Relaxed structures: SrP3

Hydrostatic pressure was applied to SrP3. The atoms and the lattice relaxed at each pressure.

SrP3 (C2/m), relaxed in WC (SIESTA):
{"group": "C2/m", "cell": {"a": 9.161, "b": 7.247, "c": 5.622, "beta": 113.45}, "sites": [["P", "4i", 0.0063, 0.5, 0.8001], ["P", "8j", 0.1391, 0.2403, 0.8165], ["Sr", "4i", 0.1638, 0, 0.3501]]}

SrP3 (C2/m), at 1 GPa, relaxed in r2SCAN (VASP):
{"group": "C2/m", "cell": {"a": 9.158, "b": 7.296, "c": 5.697, "beta": 113.35}, "sites": [["P", "4i", 0.0123, 0.5, 0.8107], ["P", "8j", 0.1404, 0.2458, 0.8212], ["Sr", "4i", 0.162, 0, 0.3546]]}

SrP3 (C2/m), at 1 GPa, relaxed in PBEsol (VASP):
{"group": "C2/m", "cell": {"a": 9.092, "b": 7.172, "c": 5.552, "beta": 113.39}, "sites": [["P", "4i", 0.0073, 0.5, 0.8004], ["P", "8j", 0.1392, 0.24, 0.8177], ["Sr", "4i", 0.1631, 0, 0.3488]]}

SrP3 (C2/m), at 1 GPa, relaxed in WC (SIESTA):
{"group": "C2/m", "cell": {"a": 9.123, "b": 7.203, "c": 5.575, "beta": 113.45}, "sites": [["P", "4i", 0.0056, 0.5, 0.7984], ["P", "8j", 0.1389, 0.239, 0.8157], ["Sr", "4i", 0.1637, 0, 0.3491]]}

SrP3 (C2/m), at 2 GPa, relaxed in r2SCAN (VASP):
{"group": "C2/m", "cell": {"a": 9.127, "b": 7.256, "c": 5.648, "beta": 113.36}, "sites": [["P", "4i", 0.0116, 0.5, 0.8091], ["P", "8j", 0.1401, 0.2448, 0.8204], ["Sr", "4i", 0.1619, 0, 0.3538]]}

SrP3 (C2/m), at 2 GPa, relaxed in PBEsol (VASP):
{"group": "C2/m", "cell": {"a": 9.057, "b": 7.134, "c": 5.511, "beta": 113.39}, "sites": [["P", "4i", 0.0065, 0.5, 0.7988], ["P", "8j", 0.139, 0.239, 0.817], ["Sr", "4i", 0.163, 0, 0.348]]}

SrP3 (C2/m), at 2 GPa, relaxed in WC (SIESTA):
{"group": "C2/m", "cell": {"a": 9.087, "b": 7.165, "c": 5.534, "beta": 113.45}, "sites": [["P", "4i", 0.0048, 0.5, 0.7969], ["P", "8j", 0.1387, 0.2381, 0.8151], ["Sr", "4i", 0.1636, 0, 0.3482]]}

SrP3 (C2/m), at 3 GPa, relaxed in r2SCAN (VASP):
{"group": "C2/m", "cell": {"a": 9.098, "b": 7.219, "c": 5.604, "beta": 113.37}, "sites": [["P", "4i", 0.0109, 0.5, 0.8076], ["P", "8j", 0.1399, 0.2439, 0.8197], ["Sr", "4i", 0.1618, 0, 0.3529]]}

SrP3 (C2/m), at 3 GPa, relaxed in PBEsol (VASP):
{"group": "C2/m", "cell": {"a": 9.019, "b": 7.094, "c": 5.47, "beta": 113.38}, "sites": [["P", "4i", 0.0057, 0.5, 0.7972], ["P", "8j", 0.1388, 0.2377, 0.8165], ["Sr", "4i", 0.1631, 0, 0.3471]]}

SrP3 (C2/m), at 3 GPa, relaxed in WC (SIESTA):
{"group": "C2/m", "cell": {"a": 9.05, "b": 7.124, "c": 5.494, "beta": 113.45}, "sites": [["P", "4i", 0.0041, 0.5, 0.7955], ["P", "8j", 0.1385, 0.2368, 0.8146], ["Sr", "4i", 0.1637, 0, 0.3472]]}
